Relaxed structures: ScInN2

Films of ScInN2 with (110) faces were cut to different thicknesses. Each has the bulk's composition, and bare surfaces. Indices refer to the conventional cell of the ordered crystal (P4/mmm). On the cubic axes of the simpler crystal in which Sc and In aren't told apart, (110) is of the type {100}. The in-plane lattice was held at the bulk's, and all atoms relaxed.

The (110) surface of ScInN2 (P4/mmm), 4.5 Å film, relaxed in PBEsol (Quantum ESPRESSO):
8
Lattice="4.5446 0 0 0 4.6003 0 0 0 15.2724" pbc="T T F"
N 0.045 0.036 6.449
In 2.318 0.036 6.516
Sc 0.045 2.336 6.57
N 2.318 2.336 6.617
N 0.045 2.336 8.656
Sc 2.318 2.336 8.702
In 0.045 0.036 8.756
N 2.318 0.036 8.824
